Computed properties of CdHgZn2Te4 (Pmm2)

The starting structure is that of HgZnTe2 (P-4m2), with half of the Hg replaced by Cd in one ordered arrangement.

We optimised the atoms and lattice with plane-wave PBE in GPAW, keeping the symmetry. We then ran the hybrid HSE06 (VASP) on the result. For comparison we relaxed it with the machine-learned potential PET-MAD-S 1.6.

Computing times, on virtual CPUs of a shared server
Method | k-points | One run
PBE (GPAW) | 6×3×4 | 2.8 min on 2 CPUs
GLLB-SC (GPAW) | 6×3×4 | 98 s on 2 CPUs
HSE06 (VASP) | 3×2×2 | not given
PET-MAD-S 1.6 | n/a | under 1 s on 1 CPU
One run is the wall time to compute the 8-atom cell from scratch, at fixed geometry with those k-points, plus any analysis of its bands, orbitals and charges, which differs between methods.

Spin-orbit coupling is left out of the properties listed below, though the crystal holds Hg and Te.

data_CdHgZn2Te4
_symmetry_space_group_name_H-M 'Pmm2'
_symmetry_Int_Tables_number 25
_cell_length_a 4.508
_cell_length_b 9.012
_cell_length_c 6.427
_cell_angle_alpha 90
_cell_angle_beta 90
_cell_angle_gamma 90
loop_
_atom_site_label
_atom_site_fract_x
_atom_site_fract_y
_atom_site_fract_z
Zn1 0.5 0.2505 0.5
Cd1 0 0.5 0.9996
Te1 0.5 0 0.7275
Te2 0 0.2514 0.2708
Te3 0.5 0.5 0.7312
Hg1 0 0 0.0002

Zn has 4 Te at 2.69 to 2.70 Å; Cd has 4 Te at 2.84 Å; Hg has 4 Te at 2.86 Å.

At 0 K, local-orbital LDA in the program CP2K finds no imaginary vibration at the zone centre.

Property | Method and value
Band gap (eV) | PBE gives 0.39, HSE06 gives 1.16
Formation energy (eV/atom) | PBE gives −0.387, PET-MAD-S 1.6 gives −0.487
Volume per atom (Å³) | PBE gives 32.64, PET-MAD-S 1.6 gives 31.75
Bulk modulus (GPa) | PET-MAD-S 1.6 gives 43
Harmonic-mean electron mass (m_e) | PBE gives 0.039
Harmonic-mean hole mass (m_e) | PBE gives 0.09

In PBE the gap is direct; the valence edge is mainly Te p; the conduction edge is mainly Te s and Zn s.